Relaxed structures: SnGe5

In SnGe5, one Ge atom in 20 (site 4 of 7) was replaced by P or Sb. All runs used one cell of 24 atoms, in which the atoms and the lattice relaxed.

SnGe5 (Pmm2), relaxed in r2SCAN:
{"group": "Pmm2", "cell": {"a": 4.115, "b": 12.375, "c": 5.839}, "sites": [["Ge", "1a", 0, 0, 0.2463], ["Ge", "1b", 0, 0.5, 0.9881], ["Ge", "1c", 0.5, 0, 0.4888], ["Ge", "1d", 0.5, 0.5, 0.7523], ["Ge", "2g", 0, 0.1564, 0.9889], ["Ge", "2h", 0.5, 0.1604, 0.7485], ["Ge", "2h", 0.5, 0.3309, 0.5241], ["Sn", "2g", 0, 0.3288, 0.2508]]}

SnGe5 (Pmm2), relaxed in PBEsol:
{"group": "Pmm2", "cell": {"a": 4.109, "b": 12.372, "c": 5.834}, "sites": [["Ge", "1a", 0, 0, 0.2469], ["Ge", "1b", 0, 0.5, 0.9884], ["Ge", "1c", 0.5, 0, 0.4889], ["Ge", "1d", 0.5, 0.5, 0.7519], ["Ge", "2g", 0, 0.1563, 0.9888], ["Ge", "2h", 0.5, 0.1603, 0.7485], ["Ge", "2h", 0.5, 0.3308, 0.5244], ["Sn", "2g", 0, 0.3286, 0.2503]]}

SnGe5 (Pmm2), relaxed in r2SCAN+SOC:
{"group": "Pmm2", "cell": {"a": 4.115, "b": 12.373, "c": 5.837}, "sites": [["Ge", "1a", 0, 0, 0.2464], ["Ge", "1b", 0, 0.5, 0.9881], ["Ge", "1c", 0.5, 0, 0.4888], ["Ge", "1d", 0.5, 0.5, 0.7523], ["Ge", "2g", 0, 0.1564, 0.9889], ["Ge", "2h", 0.5, 0.1604, 0.7485], ["Ge", "2h", 0.5, 0.3309, 0.524], ["Sn", "2g", 0, 0.3288, 0.2509]]}

P substituting for Ge (site 4 of 7) in SnGe5 (Pmm2), 1 in 20, relaxed in r2SCAN:
{"group": "Amm2", "cell": {"a": 12.357, "b": 8.303, "c": 11.604}, "sites": [["Ge", "2a", 0, 0, 0.3794], ["Ge", "2b", 0.5, 0, 0.0037], ["Ge", "2b", 0.5, 0, 0.5065], ["Ge", "4c", 0.1524, 0, 0.0058], ["Ge", "4c", 0.1568, 0, 0.5066], ["Ge", "4d", 0, 0.2492, 0.7605], ["Ge", "4e", 0.5, 0.2491, 0.1219], ["Ge", "8f", 0.1584, 0.2477, 0.6265], ["Ge", "8f", 0.3306, 0.2477, 0.2366], ["P", "2a", 0, 0, 0.8777], ["Sn", "4c", 0.3269, 0, 0.871], ["Sn", "4c", 0.329, 0, 0.3744]]}

P substituting for Ge (site 4 of 7) in SnGe5 (Pmm2), 1 in 20, relaxed in PBEsol:
{"group": "Amm2", "cell": {"a": 12.347, "b": 8.29, "c": 11.578}, "sites": [["Ge", "2a", 0, 0, 0.3792], ["Ge", "2b", 0.5, 0, 0.0034], ["Ge", "2b", 0.5, 0, 0.5067], ["Ge", "4c", 0.152, 0, 0.006], ["Ge", "4c", 0.1568, 0, 0.5066], ["Ge", "4d", 0, 0.2484, 0.7608], ["Ge", "4e", 0.5, 0.249, 0.1219], ["Ge", "8f", 0.1582, 0.2476, 0.6264], ["Ge", "8f", 0.3305, 0.2475, 0.2364], ["P", "2a", 0, 0, 0.8773], ["Sn", "4c", 0.3264, 0, 0.8711], ["Sn", "4c", 0.329, 0, 0.3746]]}

P substituting for Ge (site 4 of 7) in SnGe5 (Pmm2), 1 in 20, relaxed in r2SCAN+SOC:
{"group": "Amm2", "cell": {"a": 12.355, "b": 8.302, "c": 11.602}, "sites": [["Ge", "2a", 0, 0, 0.3793], ["Ge", "2b", 0.5, 0, 0.0037], ["Ge", "2b", 0.5, 0, 0.5065], ["Ge", "4c", 0.1525, 0, 0.0058], ["Ge", "4c", 0.1568, 0, 0.5066], ["Ge", "4d", 0, 0.2492, 0.7605], ["Ge", "4e", 0.5, 0.2491, 0.1219], ["Ge", "8f", 0.1584, 0.2477, 0.6265], ["Ge", "8f", 0.3307, 0.2478, 0.2366], ["P", "2a", 0, 0, 0.8777], ["Sn", "4c", 0.3269, 0, 0.871], ["Sn", "4c", 0.329, 0, 0.3744]]}

Sb substituting for Ge (site 4 of 7) in SnGe5 (Pmm2), 1 in 20, relaxed in r2SCAN:
{"group": "Amm2", "cell": {"a": 12.493, "b": 8.358, "c": 11.763}, "sites": [["Ge", "2a", 0, 0, 0.3797], ["Ge", "2b", 0.5, 0, 0.0082], ["Ge", "2b", 0.5, 0, 0.5074], ["Ge", "4c", 0.1582, 0, 0.5051], ["Ge", "4c", 0.1684, 0, 0.0118], ["Ge", "4d", 0, 0.2338, 0.2475], ["Ge", "4e", 0.5, 0.2498, 0.6233], ["Ge", "8f", 0.164, 0.248, 0.6259], ["Ge", "8f", 0.3328, 0.2493, 0.2391], ["Sb", "2a", 0, 0, 0.8757], ["Sn", "4c", 0.3304, 0, 0.3745], ["Sn", "4c", 0.3335, 0, 0.8723]]}

Sb substituting for Ge (site 4 of 7) in SnGe5 (Pmm2), 1 in 20, relaxed in PBEsol:
{"group": "Amm2", "cell": {"a": 12.476, "b": 8.344, "c": 11.742}, "sites": [["Ge", "2a", 0, 0, 0.3797], ["Ge", "2b", 0.5, 0, 0.0082], ["Ge", "2b", 0.5, 0, 0.5075], ["Ge", "4c", 0.1583, 0, 0.5052], ["Ge", "4c", 0.1684, 0, 0.012], ["Ge", "4d", 0, 0.2337, 0.2474], ["Ge", "4e", 0.5, 0.2499, 0.6233], ["Ge", "8f", 0.164, 0.2477, 0.6259], ["Ge", "8f", 0.3328, 0.2492, 0.239], ["Sb", "2a", 0, 0, 0.8756], ["Sn", "4c", 0.3304, 0, 0.3746], ["Sn", "4c", 0.3333, 0, 0.8723]]}

Sb substituting for Ge (site 4 of 7) in SnGe5 (Pmm2), 1 in 20, relaxed in r2SCAN+SOC:
{"group": "Amm2", "cell": {"a": 12.492, "b": 8.357, "c": 11.762}, "sites": [["Ge", "2a", 0, 0, 0.3796], ["Ge", "2b", 0.5, 0, 0.0081], ["Ge", "2b", 0.5, 0, 0.5074], ["Ge", "4c", 0.1582, 0, 0.5051], ["Ge", "4c", 0.1684, 0, 0.0118], ["Ge", "4d", 0, 0.2338, 0.2475], ["Ge", "4e", 0.5, 0.2498, 0.6233], ["Ge", "8f", 0.164, 0.248, 0.6259], ["Ge", "8f", 0.3328, 0.2493, 0.2392], ["Sb", "2a", 0, 0, 0.8757], ["Sn", "4c", 0.3304, 0, 0.3745], ["Sn", "4c", 0.3335, 0, 0.8723]]}
